Bi4Sb2Se4S2Te3 (P-1)

This crystal was derived from Bi2Se2Te (R-3m) by replacing 33.3% of the Se by S in an ordered pattern, then rearranging the S and Se atoms into a pattern of space group P-1, then replacing 33.3% of the Bi by Sb in an ordered pattern.

HSE06+D3: hybrid DFT (VASP), gave the structure
r2SCAN+D3(BJ): meta-GGA DFT (VASP), relaxed for itself

Computing times, on virtual CPUs of a shared Intel Xeon server
Method | k-points | One run
HSE06+D3 (VASP) | 2×2×2 | 6.9 min on 16 CPUs
r2SCAN+D3(BJ) (VASP) | 4×4×3 | 3.5 min on 8 CPUs
r2SCAN-L (VASP) | 4×4×3 | 9.6 min on 2 CPUs
r2SCAN (VASP) | 4×4×3 | 12 min on 1 CPU
B3LYP (VASP) | 2×3×2 | 5.3 min on 16 CPUs
One run is the wall time to compute the 15-atom cell from scratch, at fixed geometry with those k-points, plus any analysis of its bands, orbitals and charges, which differs between methods. Semilocal runs correct the energies, forces and stresses of HSE06+D3 (VASP) for a coarse k-mesh, and a single run's time leaves them out.

Spin-orbit coupling is left out of the properties listed below, though the crystal holds Bi, Sb and Te. The formation energy's elemental references include the S8 molecule. HSE06+D3 (VASP): In tests on layered crystals, this functional mostly had a layer's own lattice within 1%, but put the layers 2 to 3% too far apart. The HSE06+D3 k-mesh is coarse, which can put its gap about 0.05 eV off.

data_Bi4Sb2Se4S2Te3
_symmetry_space_group_name_H-M 'P-1'
_symmetry_Int_Tables_number 2
_cell_length_a 7.179
_cell_length_b 7.185
_cell_length_c 10.252
_cell_angle_alpha 83.37
_cell_angle_beta 76.9
_cell_angle_gamma 60.2
loop_
_atom_site_label
_atom_site_fract_x
_atom_site_fract_y
_atom_site_fract_z
S1 0.4078 0.1631 0.3439
Se1 0.0318 0.8448 0.36
Se2 0.2862 0.5122 0.6389
Te1 0.1645 0.1677 0.9965
Te2 0.5 0.5 0
Bi1 0.0997 0.4983 0.2087
Bi2 0.438 0.8335 0.2087
Sb1 0.7547 0.1656 0.2168

Method | Band gap (eV) | Formation energy (eV/atom) | Volume per atom (Å³)
HSE06+D3 | 1.28 | n/a | 29.79
r2SCAN+D3(BJ) | 0.92 | −0.298 | 29.65

In HSE06+D3 the gap is nearly direct in this ordered cell. Rev-vdW-DF2 in the program VASP disagrees on the band gap, giving 0.55 eV.

At 0 K, the machine-learned potential PET-OMat-S+D3(BJ) finds no imaginary vibration in a supercell of 60 atoms. Its HSE06+D3 energy of mixing from Bi6Se4S2Te3 and Sb6Se4S2Te3 in the P-1 structure is −3 meV/atom.